Relaxed structures: Hf2InC

In Hf2InC, every In atom was replaced by Zn or Sn. Each began in the structure of Hf2InC, and the atoms and the lattice relaxed within its symmetry.

Hf2ZnC (P63/mmc), relaxed in PBEsol (VASP):
{"group": "P6_3/mmc", "cell": {"a": 3.23, "c": 14.1}, "sites": [["C", "2a", 0, 0, 0], ["Hf", "4f", "1/3", "2/3", 0.0889], ["Zn", "2d", "1/3", "2/3", 0.75]]}
